Crystal record: Ba2Hf7S16 (R-3)

This crystal was modelled from Ba2Hf7O16 (R-3) by replacing O by S.

Quantum ESPRESSO relaxed the cell in PBEsol, with GBRV 1.5 ultrasoft PBEsol pseudopotentials, cutoffs of 45 Ry for the orbitals and 360 Ry for the density, and Gaussian smearing of 0.02 eV. That geometry also served for the hybrid HSE06@PBE (GPAW). A copy was also relaxed with the machine-learned potential SevenNet-l3i5+D3(BJ).

Computing times, on virtual CPUs of a shared server
Method | k-points | One run
PBEsol (Quantum ESPRESSO) | 3×3×3 | 6.2 min on 8 CPUs
r2SCAN (VASP) | 3×3×3 | not given
HSE06@PBE (GPAW) | 2×2×2 | not given
SevenNet-l3i5+D3(BJ) | n/a | 1.3 s on 1 CPU
One run is the wall time to compute the 25-atom cell from scratch, at fixed geometry with those k-points, plus any analysis of its bands, orbitals and charges, which differs between methods.

The HSE06@PBE k-mesh misses a band edge, which was reached by a step of 0.10 eV along the PBEsol bands. The formation energy's elemental references include the S8 molecule.

data_Ba2Hf7S16
_symmetry_space_group_name_H-M 'R-3'
_symmetry_Int_Tables_number 148
_cell_length_a 7.816
_cell_length_b 7.816
_cell_length_c 31.322
_cell_angle_alpha 90
_cell_angle_beta 90
_cell_angle_gamma 120
loop_
_atom_site_label
_atom_site_fract_x
_atom_site_fract_y
_atom_site_fract_z
S1 0 0 0.2316
S2 0.2739 0.2704 0.0442
S3 0.0092 0.2786 0.1335
S4 0 0 0.435
Ba1 0 0 0.3335
Hf1 0 0 0
Hf2 0.0461 0.3326 0.2142

Property | PBEsol | HSE06@PBE | SevenNet-l3i5+D3(BJ)
Band gap (eV) | 1.50 | 2.58 | n/a
Formation energy (eV/atom) | −1.693 | n/a | −1.752
Volume per atom (Å³) | 22.09 | n/a | 22.18
Bulk modulus (GPa) | n/a | n/a | 80

In PBEsol the gap is indirect; the valence edge is mainly S p; the conduction edge is mainly Hf d.

At 0 K, SevenNet-l3i5+D3(BJ) finds no imaginary vibration at the zone centre.